Computed properties of InGa2Al3P6 (Pm)

This crystal was built from InGa2Al3Sb6 (Pm; itself made from GaSb by substitution) by replacing Sb by P.

PBEsol: plane-wave DFT (VASP), gave the structure
PBE0@PBE: hybrid DFT (GPAW), at the PBEsol geometry
PET-OMat-S+D3(BJ): machine-learned potential, relaxed for itself

Computing times, on virtual CPUs of a shared server
Method | k-points | One run
PBEsol (VASP) | 4×6×2 | not given
TPSS (VASP) | 4×6×2 | not given
PBE0@PBE (GPAW) | 3×4×1 | 65 s on 2 CPUs
PET-OMat-S+D3(BJ) | n/a | under 1 s on 1 CPU
One run is the wall time to compute the 12-atom cell from scratch, at fixed geometry with those k-points, plus any analysis of its bands, orbitals and charges, which differs between methods.

The formation energy's elemental references include orthorhombic P.

The crystal is monoclinic, Pm (No. 6), with a = 5.511 Å, b = 3.907 Å, c = 11.746 Å, β = 90.0°. Its sites are Al 1b (0.500, 1/2, 0.1737), 1a (0.000, 0, 0.6616), 1b (0.501, 1/2, 0.8265); Ga 1a (0.999, 0, 0.3386), 1b (0.498, 1/2, 0.4992); In 1a (0.000, 0, 0.0004); P 1b (0.284, 1/2, 0.0001), 1a (0.742, 0, 0.1785), 1b (0.244, 1/2, 0.3363), 1a (0.744, 0, 0.4997), 1b (0.246, 1/2, 0.6632), 1a (0.743, 0, 0.8221).

Band gap (eV): PBEsol gives 1.40, PBE0@PBE gives 2.86
Formation energy (eV/atom): PBEsol gives −0.446, PET-OMat-S+D3(BJ) gives −0.450
Volume per atom (Å³): PBEsol gives 21.07, PET-OMat-S+D3(BJ) gives 21.01
Bulk modulus (GPa): PET-OMat-S+D3(BJ) gives 81
Harmonic-mean hole mass (m_e): PBEsol gives 0.31

In PBEsol the gap is direct; the valence edge is mainly P p; the conduction edge is mainly P s, Al p and Ga p.

At 0 K, PET-OMat-S+D3(BJ) finds no imaginary vibration in a supercell of 48 atoms.